Hexagonal YZr2Co13C2 from first principles

The starting structure is that of Y3Co13B2 (P6/mmm), with B replaced by C, and the Y on one of its sites replaced by Zr.

VASP relaxed the atoms and the lattice in PBE, with PBE PAW potentials (C, Co, Y_sv, Zr_sv), a 520 eV cutoff, Gaussian smearing of 0.1 eV and 6×6×3 k-points along the computed cell's own vectors. The spins are collinear and spin–orbit coupling is left out, so no moment has an orbital part. An atom's moment is the part within a sphere round it, so the atoms' moments needn't add up to the cell's. In a test, such moments on V to Ni lay typically 0.2 to 0.4 μB from measured ordered moments. In a test, a search of spin orders like the one below ended with antiparallel spins for three in four known antiferromagnets, and with parallel ones for seven in eight ferromagnets.

Computing times, on virtual CPUs of a shared server
Method | k-points | Work | Runs | Total CPU time
PBE (VASP) | 6×6×3 | 1 cell of 18 atoms, relaxed | 4 | 4.3 h
A total includes any relaxation, mostly from another method's geometry, and further runs for band edges, spin states, other properties or references, whose cells and meshes can differ.

The PBE formation energy is against the pure elements, each relaxed by the same method, and has no fitted corrections. In a test on known compounds, such values lay typically 0.05 eV per atom from measured enthalpies, and over 0.18 in one case of ten. It doesn't show whether the crystal is stable against other compounds.

The crystal is hexagonal, P6/mmm (No. 191), with a = 4.871 Å, c = 10.592 Å. These and the sites are of the conventional cell, and the computed one has 18 atoms.

Element | Site | Position | Spin moment in PBE (μB)
C | 2c | 1/3, 2/3, 0 | −0.01
Co | 6i | 0, 1/2, 0.1283 | 0.35
Co | 4h | 1/3, 2/3, 0.3175 | 1.37
Co | 3g | 0, 1/2, 1/2 | 1.50
Y | 1a | 0, 0, 0 | −0.10
Zr | 2e | 0, 0, 0.3187 | −0.30

Net spin moment of the 18-atom cell: PBE gives 10.85 μB
Formation energy: PBE gives −0.138 eV/atom
Volume: PBE gives 12.09 Å³ per atom

In PBE the state given has parallel spins, and no gap or one of under 0.1 eV. Its spins started with sizes of 2.5 μB on Co. The crystal was first relaxed from a start with parallel spins, and two other patterns of signs were then tried at that geometry. The first state is the one given. The nearest other had parallel spins, with a net moment of 0.02 μB for this cell, and lay 57 meV per atom of Co above it. An order that wasn't tried may lie lower. The relaxation kept the symmetry of the atoms and their starting spins. Any distortions of under 0.02 Å were then averaged out.